Relaxed structures: Hf2Mo3Si4

Films of Hf2Mo3Si4 with (010) faces were cut to different thicknesses. Each has the bulk's composition, and bare surfaces. Indices refer to the conventional cell of the ordered crystal (P21/c). The in-plane lattice was held at the bulk's, and all atoms relaxed.

Hf2Mo3Si4 (P21/c), relaxed in PBEsol:
{"group": "P2_1/c", "cell": {"a": 6.648, "b": 6.679, "c": 6.521, "beta": 109.32}, "sites": [["Hf", "4e", 0.3082, 0.169, 0.4382], ["Mo", "2a", 0, 0, 0], ["Mo", "4e", 0.2584, 0.6639, 0.2499], ["Si", "4e", 0.0003, 0.132, 0.6317], ["Si", "4e", 0.4154, 0.541, 0.6396]]}

The (010) surface of Hf2Mo3Si4 (P21/c), 6.7 Å film, relaxed in r2SCAN:
18
Lattice="6.5426 0.0013 0 -2.2043 6.3084 0 0 0 18.5988" pbc="T T F"
Mo 1.197 1.345 6.714
Hf -1.157 4.498 6.706
Si 5.561 0.071 6.784
Si 3.396 2.606 7.14
Mo 3.21 0.026 7.631
Si 1.159 3.678 7.626
Si 0.737 0.007 8.618
Hf 5.48 2.06 8.846
Mo 3.245 4.641 8.858
Mo -0.026 4.64 9.741
Hf 2.209 2.059 9.753
Si 4.008 0.007 9.981
Mo 6.482 0.027 10.968
Si 4.431 3.678 10.973
Si 0.125 2.605 11.459
Si 2.29 0.07 11.815
Mo 4.468 1.345 11.885
Hf 2.114 4.499 11.893

The (010) surface of Hf2Mo3Si4 (P21/c), 6.7 Å film, relaxed in PBEsol:
18
Lattice="6.5208 -0.0007 0 -2.1988 6.2743 0 0 0 18.5988" pbc="T T F"
Mo 1.183 1.34 6.723
Hf -1.155 4.478 6.721
Si 5.531 0.069 6.79
Si 3.391 2.579 7.146
Mo 3.19 0.02 7.64
Si 1.159 3.66 7.633
Si 0.741 0.01 8.631
Hf 5.469 2.056 8.844
Mo 3.24 4.607 8.854
Mo -0.021 4.607 9.745
Hf 2.208 2.057 9.754
Si 4.001 0.01 9.968
Mo 6.45 0.02 10.959
Si 4.419 3.659 10.965
Si 0.131 2.579 11.453
Si 2.27 0.07 11.808
Mo 4.444 1.34 11.875
Hf 2.105 4.478 11.878

The (010) surface of Hf2Mo3Si4 (P21/c), 10.0 Å film, relaxed in r2SCAN:
27
Lattice="6.5426 0.0013 0 -2.2043 6.3084 0 0 0 21.94" pbc="T T F"
Si 5.591 0.069 6.727
Mo 1.234 1.35 6.716
Hf -1.129 4.523 6.688
Si 3.406 2.629 7.072
Si 1.172 3.696 7.609
Mo 3.26 0.047 7.689
Si 0.79 0.005 8.615
Hf 5.464 2.017 8.729
Mo 3.237 4.691 8.786
Hf 2.234 2.037 9.741
Mo 0.037 4.633 9.774
Si 4.132 0.041 10.131
Si 4.351 3.703 10.725
Mo 0 0 10.97
Si -0.012 2.607 11.215
Si 0.206 6.269 11.809
Mo 4.302 1.676 12.166
Hf 2.105 4.273 12.199
Mo 1.101 1.618 13.154
Hf -1.125 4.293 13.211
Si 3.549 6.304 13.325
Si 3.166 2.614 14.331
Mo 1.079 6.263 14.251
Si 0.932 3.68 14.868
Mo 3.104 4.96 15.224
Si -1.253 6.24 15.213
Hf 5.467 1.786 15.252

The (010) surface of Hf2Mo3Si4 (P21/c), 10.0 Å film, relaxed in PBEsol:
27
Lattice="6.5208 -0.0007 0 -2.1988 6.2743 0 0 0 21.94" pbc="T T F"
Si 5.555 0.07 6.736
Mo 1.216 1.351 6.729
Hf -1.129 4.509 6.706
Si 3.392 2.607 7.088
Si 1.163 3.68 7.628
Mo 3.239 0.044 7.707
Si 0.786 0.013 8.628
Hf 5.446 2.015 8.735
Mo 3.222 4.666 8.787
Hf 2.23 2.031 9.754
Mo 0.033 4.613 9.783
Si 4.122 0.045 10.129
Si 4.328 3.684 10.727
Mo 0 0 10.97
Si -0.006 2.59 11.213
Si 0.2 6.228 11.811
Mo 4.289 1.66 12.157
Hf 2.092 4.242 12.186
Mo 1.1 1.608 13.153
Hf -1.124 4.258 13.205
Si 3.536 6.26 13.312
Mo 1.083 6.229 14.233
Si 3.159 2.594 14.312
Si 0.93 3.666 14.852
Hf 5.451 1.765 15.234
Mo 3.106 4.922 15.211
Si -1.233 6.203 15.204

The (010) surface of Hf2Mo3Si4 (P21/c), 13.4 Å film, relaxed in r2SCAN:
36
Lattice="6.5426 0.0013 0 -2.2043 6.3084 0 0 0 25.2812" pbc="T T F"
Si 5.57 0.058 6.723
Mo 1.219 1.338 6.722
Hf -1.148 4.514 6.685
Si 3.395 2.624 7.058
Si 1.158 3.688 7.599
Mo 3.232 0.037 7.674
Si -1.441 6.301 8.627
Hf 5.456 2.005 8.718
Mo 3.224 4.683 8.772
Hf 2.217 2.036 9.733
Mo 0.023 4.634 9.767
Si 4.112 0.026 10.097
Si 4.354 3.678 10.689
Mo 4.311 6.253 11.023
Si -0.009 2.604 11.212
Si 0.183 6.299 11.807
Mo 4.323 1.645 12.08
Hf 2.138 4.366 12.11
Mo 1.052 1.644 13.201
Hf -1.133 4.365 13.171
Si 3.454 6.3 13.474
Si 3.262 2.604 14.069
Mo 1.04 6.252 14.259
Si 1.083 3.678 14.592
Si 0.84 0.025 15.185
Hf 5.488 2.036 15.548
Mo 3.294 4.634 15.515
Mo -0.048 4.682 16.509
Hf 2.185 2.004 16.563
Si 1.83 6.302 16.655
Mo 6.503 0.037 17.607
Si 4.429 3.689 17.682
Si 0.124 2.624 18.224
Si 2.299 0.058 18.559
Mo 4.49 1.339 18.559
Hf 2.123 4.515 18.596

The (010) surface of Hf2Mo3Si4 (P21/c), 13.4 Å film, relaxed in PBEsol:
36
Lattice="6.5208 -0.0007 0 -2.1988 6.2743 0 0 0 25.2812" pbc="T T F"
Si 5.535 0.059 6.74
Mo 1.202 1.334 6.744
Hf -1.148 4.499 6.713
Si 3.384 2.599 7.08
Si 1.15 3.67 7.624
Mo 3.213 0.033 7.701
Hf 5.441 2.003 8.731
Si -1.438 6.273 8.652
Mo 3.212 4.653 8.782
Hf 2.216 2.027 9.752
Mo 0.025 4.611 9.782
Si 4.107 0.03 10.101
Si 4.337 3.658 10.699
Mo 4.297 6.219 11.03
Si 0 2.585 11.216
Si 0.182 6.256 11.811
Mo 4.315 1.626 12.083
Hf 2.128 4.33 12.106
Mo 1.055 1.626 13.198
Hf -1.132 4.331 13.175
Si 3.442 6.255 13.47
Si 3.261 2.585 14.065
Mo 1.037 6.219 14.252
Si 1.076 3.658 14.582
Si 0.847 0.03 15.18
Hf 5.476 2.026 15.529
Mo 3.285 4.61 15.499
Mo -0.049 4.653 16.5
Hf 2.18 2.003 16.55
Si 1.823 6.272 16.63
Mo 6.474 0.033 17.581
Si 4.411 3.67 17.657
Si 0.123 2.599 18.202
Si 2.274 0.059 18.541
Mo 4.463 1.334 18.537
Hf 2.113 4.499 18.568
